ScCoSi (Fmmm)

This crystal was derived from ScCoSn (Fmmm; itself made from Sc2Co by substitution) by replacing Sn by Si.

How was it computed?
Structure relaxed by PBE in the program VASP. Also run on that structure: r2SCAN (VASP). Relaxed separately: the machine-learned potential PET-OMat-S.

Computing times, on virtual CPUs of a shared server
Method | k-points | One run
PBE (VASP) | 8×8×8 | 2.5 min on 1 CPU
r2SCAN (VASP) | 8×8×8 | 5 min on 4 CPUs
PET-OMat-S | n/a | under 1 s on 1 CPU
One run is the wall time to compute the 6-atom cell from scratch, at fixed geometry with those k-points, plus any analysis of its bands, orbitals and charges, which differs between methods.

A machine-learned potential finds that this structure, once disturbed, distorts and gains at least 243 meV per atom. The density of states is a broadened average over interpolated bands, and can be 20% or more from the value at the Fermi level itself. The properties listed below are for a state with no moment on Co.

Where are the atoms?
Orthorhombic, Fmmm (No. 69), with a = 5.178 Å, b = 7.560 Å, c = 8.999 Å
Sc 8h (0, 0.315, 0)
Co 8f (1/4, 1/4, 1/4)
Si 8i (0, 0, 0.168)

What does the calculation predict?
Property | PBE | PET-OMat-S | r2SCAN
Formation energy (eV/atom) | −0.378 | −0.377 | n/a
Volume per atom (Å³) | 14.68 | 14.73 | n/a
Density of states within 0.4 eV of E_F (states/eV per atom) | 0.80 | n/a | 0.69

It has no band gap in PBE, and the states at the Fermi level are mainly Co d and Sc d.

What has been measured?
A sample of this composition has been made, with a cell that fits Pnma (Landrum et al., 1998).

What is known of its stability?
At 0 K, PET-OMat-S finds it unstable against strain.